Tetragonal Sc3CoNiZn from first principles

This crystal was derived from Sc3Co2Zn (P4/mmm) by replacing 50% of the Co by Ni in an ordered pattern.

We optimised the atoms and lattice with plane-wave PBEsol, keeping the symmetry. For comparison we relaxed it with the hybrid HSE06, the machine-learned potential PET-OMat-S and r2SCAN.

Computing times, on virtual CPUs of a shared AMD EPYC server
Method | k-points | One run
PBEsol | 7×7×7 | 49 s on 1 CPU
r2SCAN | 7×7×7 | 53 s on 1 CPU
HSE06 | 7×7×7 | 71 s on 12 CPUs
HISS | 7×7×7 | 79 s on 12 CPUs
PET-OMat-S | n/a | under 1 s on 1 CPU
One run is the wall time to compute the 12-atom cell from scratch, at fixed geometry with those k-points, plus any analysis of its bands, orbitals and charges, which differs between methods.

The properties listed below are for a state with no moment on Co or Ni. HSE06 tends to make a metal's bands too wide and its moments too large, so a GGA is often nearer to measurement. The density of states is a broadened average over interpolated bands, and can be 20% or more from the value at the Fermi level itself.

Property | PBEsol | HSE06 | PET-OMat-S | r2SCAN
Formation energy (eV/atom) | −0.415 | −0.337 | −0.410 | −0.380
Volume per atom (Å³) | 15.88 | 16.42 | 16.59 | 16.28
Bulk modulus (GPa) | 107 | n/a | 93 | 105
Density of states within 0.4 eV of E_F (states/eV per atom) | 0.67 | 0.49 | n/a | 0.63
Shear modulus (GPa) | 45 | n/a | 39 | 46
Debye temperature from elasticity (K) | 379 | n/a | 356 | 384

It has no band gap in PBEsol. It has none in HSE06 or HISS either.

At 0 K, PBEsol finds no imaginary vibration at the zone centre. Its PBEsol energy of mixing from Sc3Co2Zn and Sc3Ni2Zn in the P4/mmm structure is +3 meV/atom.

Tetragonal, I4/mmm (No. 139), with a = 4.451 Å, c = 19.240 Å
Sc 4d (0, 1/2, 1/4), 8g (0, 1/2, 0.0923)
Ni 4e (0, 0, 0.3296)
Co 4e (0, 0, 0.1689)
Zn 2b (0, 0, 1/2), 2a (0, 0, 0)